Orthorhombic FeCoP from first principles

The starting structure is that of Fe2P (P-62m), with half of the Fe replaced by Co in one ordered arrangement.

VASP relaxed the cell in PBE, with PBE PAW potentials (P, Fe, Co), a 450 eV cutoff, Gaussian smearing of 0.1 eV. That geometry also served for TPSS (Quantum ESPRESSO). A copy was also relaxed with the machine-learned potential MACE-MPA-0.

Computing times, on virtual CPUs of a shared server
Method | k-points | One run
PBE (VASP) | 9×6×6 | not given
TPSS (Quantum ESPRESSO) | 9×6×6 | 35 min on 16 CPUs
MACE-MPA-0 | n/a | under 1 s on 1 CPU
One run is the wall time to compute the 9-atom cell from scratch, at fixed geometry with those k-points, plus any analysis of its bands, orbitals and charges, which differs between methods.

The density of states is a broadened average over interpolated bands, and can be 20% or more from the value at the Fermi level itself. The formation energy's elemental references include orthorhombic P. The spins were started parallel, and another order may lie lower.

The crystal is orthorhombic (Amm2). Its primitive cell in extended XYZ format, in Å:
9
Lattice="3.4493 0 0 0 4.9455 2.877 0 -4.9455 2.877" pbc="T T T"
P 0 1.637 2.876
P 0 -1.637 2.876
P 1.725 0 5.732
Fe 1.725 -2.943 1.752
Fe 1.725 2.943 1.752
Fe 0 0 4.267
Co 1.725 0 2.271
Co 0 1.278 0.745
Co 0 -1.278 0.745

Property | PBE | MACE-MPA-0 | TPSS
Formation energy (eV/atom) | −0.522 | −0.510 | n/a
Spin moment per atom (μB) | 0.70 | n/a | 0.71
Volume per atom (Å³) | 10.91 | 10.82 | n/a
Bulk modulus (GPa) | n/a | 198 | n/a
Density of states at E_F (states/eV per atom) | 0.53 | n/a | 0.40

It has no band gap in PBE, and the states at the Fermi level are mainly Fe d and Co d.

At 0 K, MACE-MPA-0 finds no imaginary vibration in a supercell of 18 atoms.